Trigonal CoNi3Cu3 from first principles

The starting structure is that of Ni (Fm-3m), with 1/7 of the Ni replaced by Co and 3/7 of the Ni replaced by Cu in one ordered arrangement.

The geometry is from PBEsol (420 eV cutoff) under symmetry constraints. Values from the machine-learned potential SevenNet-0 and r2SCAN follow a separate relaxation.

Computing times, on virtual CPUs of a shared AMD EPYC server
Method | k-points | One run
PBEsol | 17×17×17 | 2.3 min on 8 CPUs
r2SCAN | 17×17×17 | 92 s on 12 CPUs
SevenNet-0 | n/a | under 1 s on 1 CPU
PBEsol+DMFT (w2dynamics) | 16×16×16 | not given
One run is the wall time to compute the 7-atom cell from scratch, at fixed geometry with those k-points, plus any analysis of its bands, orbitals and charges, which differs between methods. DMFT's k-points and times are for primitive cells, which can have fewer atoms, and one run covers its bands and all the iterations of its loop.

The density of states is a broadened average over interpolated bands, and can be 20% or more from the value at the Fermi level itself. The spins were started parallel, and another order may lie lower.

Property | PBEsol | SevenNet-0 | r2SCAN
Formation energy (eV/atom) | 0.025 | 0.049 | 0.030
Spin moment per atom (μB) | 0.47 | n/a | 0.55
Volume per atom (Å³) | 10.76 | 11.19 | 10.94
Bulk modulus (GPa) | n/a | 181 | n/a
Density of states at E_F (states/eV per atom) | 0.96 | n/a | 0.86

It has no band gap in PBEsol, and the states at the Fermi level are mainly Ni d. Dynamical mean-field theory (PBEsol+DMFT in w2dynamics; U = 7.3 eV and J = 0.88 eV on Co d; U = 8.5 eV and J = 0.93 eV on Ni d) describes the paramagnet at 600 K. Such results depend on U and J. The paramagnet is a Fermi liquid. It has a mass enhancement of 2.2 and unscreened d moments of up to 0.9 μB.

At 0 K, SevenNet-0 finds no imaginary vibration at the zone centre. In PBEsol it is unstable against its elements.

data_CoNi3Cu3
_symmetry_space_group_name_H-M 'R3m'
_symmetry_Int_Tables_number 160
_cell_length_a 2.472
_cell_length_b 2.472
_cell_length_c 42.693
_cell_angle_alpha 90
_cell_angle_beta 90
_cell_angle_gamma 120
loop_
_atom_site_label
_atom_site_fract_x
_atom_site_fract_y
_atom_site_fract_z
Co1 0 0 0.0021
Ni1 0 0 0.1413
Ni2 0 0 0.4282
Ni3 0 0 0.7146
Cu1 0 0 0.2868
Cu2 0 0 0.5713
Cu3 0 0 0.8558